Relaxed structures: GeC

In GeC, one Ge atom in 15 (site 5 of 5) was replaced by B, Al or Ga. All runs used one cell of 30 atoms, in which the atoms and the lattice relaxed.

B substituting for Ge (site 5 of 5) in GeC (P3m1), 1 in 15, relaxed in r2SCAN (VASP):
{"group": "P31m", "cell": {"a": 5.532, "c": 13.091}, "sites": [["B", "1a", 0, 0, 0.6003], ["C", "1a", 0, 0, 0.1516], ["C", "1a", 0, 0, 0.7339], ["C", "2b", "1/3", "2/3", 0.1492], ["C", "2b", "1/3", "2/3", 0.7494], ["C", "3c", 0, 0.2999, 0.5553], ["C", "3c", 0, 0.3307, 0.9479], ["C", "3c", 0, 0.6635, 0.3521], ["Ge", "1a", 0, 0, 0.0007], ["Ge", "2b", "1/3", "2/3", 0.5994], ["Ge", "2b", "1/3", "2/3", 0.998], ["Ge", "3c", 0, 0.3267, 0.7955], ["Ge", "3c", 0, 0.328, 0.4049], ["Ge", "3c", 0, 0.6651, 0.2016]]}

B substituting for Ge (site 5 of 5) in GeC (P3m1), 1 in 15, relaxed in PBEsol (GPAW):
{"group": "P31m", "cell": {"a": 5.54, "c": 13.107}, "sites": [["B", "1a", 0, 0, 0.6003], ["C", "1a", 0, 0, 0.1518], ["C", "1a", 0, 0, 0.7325], ["C", "2b", "1/3", "2/3", 0.149], ["C", "2b", "1/3", "2/3", 0.7493], ["C", "3c", 0, 0.2974, 0.556], ["C", "3c", 0, 0.3305, 0.9475], ["C", "3c", 0, 0.6632, 0.3523], ["Ge", "1a", 0, 0, 0.0009], ["Ge", "2b", "1/3", "2/3", 0.5991], ["Ge", "2b", "1/3", "2/3", 0.9978], ["Ge", "3c", 0, 0.326, 0.7952], ["Ge", "3c", 0, 0.3278, 0.4053], ["Ge", "3c", 0, 0.6649, 0.2017]]}

Al substituting for Ge (site 5 of 5) in GeC (P3m1), 1 in 15, relaxed in r2SCAN (VASP):
{"group": "P31m", "cell": {"a": 5.593, "c": 13.236}, "sites": [["Al", "1a", 0, 0, 0.6001], ["C", "1a", 0, 0, 0.1498], ["C", "1a", 0, 0, 0.7514], ["C", "2b", "1/3", "2/3", 0.1504], ["C", "2b", "1/3", "2/3", 0.7497], ["C", "3c", 0, 0.3342, 0.9508], ["C", "3c", 0, 0.3366, 0.5489], ["C", "3c", 0, 0.6672, 0.3494], ["Ge", "1a", 0, 0, 0], ["Ge", "2b", "1/3", "2/3", 0.0006], ["Ge", "2b", "1/3", "2/3", 0.5984], ["Ge", "3c", 0, 0.3313, 0.7996], ["Ge", "3c", 0, 0.3339, 0.4011], ["Ge", "3c", 0, 0.667, 0.2003]]}

Al substituting for Ge (site 5 of 5) in GeC (P3m1), 1 in 15, relaxed in PBEsol (GPAW):
{"group": "P31m", "cell": {"a": 5.602, "c": 13.257}, "sites": [["Al", "1a", 0, 0, 0.6003], ["C", "1a", 0, 0, 0.1496], ["C", "1a", 0, 0, 0.7516], ["C", "2b", "1/3", "2/3", 0.1503], ["C", "2b", "1/3", "2/3", 0.7498], ["C", "3c", 0, 0.3343, 0.9507], ["C", "3c", 0, 0.3367, 0.5491], ["C", "3c", 0, 0.6673, 0.3494], ["Ge", "1a", 0, 0, 0.9998], ["Ge", "2b", "1/3", "2/3", 0.0005], ["Ge", "2b", "1/3", "2/3", 0.5987], ["Ge", "3c", 0, 0.3316, 0.7996], ["Ge", "3c", 0, 0.3339, 0.401], ["Ge", "3c", 0, 0.6671, 0.2002]]}

Ga substituting for Ge (site 5 of 5) in GeC (P3m1), 1 in 15, relaxed in r2SCAN (VASP) (doubtful):
{"group": "P31m", "cell": {"a": 5.595, "c": 13.245}, "sites": [["C", "1a", 0, 0, 0.1497], ["C", "1a", 0, 0, 0.7528], ["C", "2b", "1/3", "2/3", 0.1504], ["C", "2b", "1/3", "2/3", 0.7498], ["C", "3c", 0, 0.3344, 0.951], ["C", "3c", 0, 0.3399, 0.5484], ["C", "3c", 0, 0.6674, 0.3493], ["Ga", "1a", 0, 0, 0.6], ["Ge", "1a", 0, 0, 0], ["Ge", "2b", "1/3", "2/3", 0.0007], ["Ge", "2b", "1/3", "2/3", 0.5988], ["Ge", "3c", 0, 0.3318, 0.7999], ["Ge", "3c", 0, 0.3341, 0.4006], ["Ge", "3c", 0, 0.6671, 0.2002]]}

Ga substituting for Ge (site 5 of 5) in GeC (P3m1), 1 in 15, relaxed in PBEsol (GPAW):
{"group": "P31m", "cell": {"a": 5.608, "c": 13.271}, "sites": [["C", "1a", 0, 0, 0.1494], ["C", "1a", 0, 0, 0.7539], ["C", "2b", "1/3", "2/3", 0.1504], ["C", "2b", "1/3", "2/3", 0.7498], ["C", "3c", 0, 0.3346, 0.951], ["C", "3c", 0, 0.3419, 0.5481], ["C", "3c", 0, 0.6676, 0.3492], ["Ga", "1a", 0, 0, 0.6002], ["Ge", "1a", 0, 0, 0.9997], ["Ge", "2b", "1/3", "2/3", 0.0008], ["Ge", "2b", "1/3", "2/3", 0.599], ["Ge", "3c", 0, 0.3323, 0.8001], ["Ge", "3c", 0, 0.3343, 0.4004], ["Ge", "3c", 0, 0.6673, 0.2001]]}
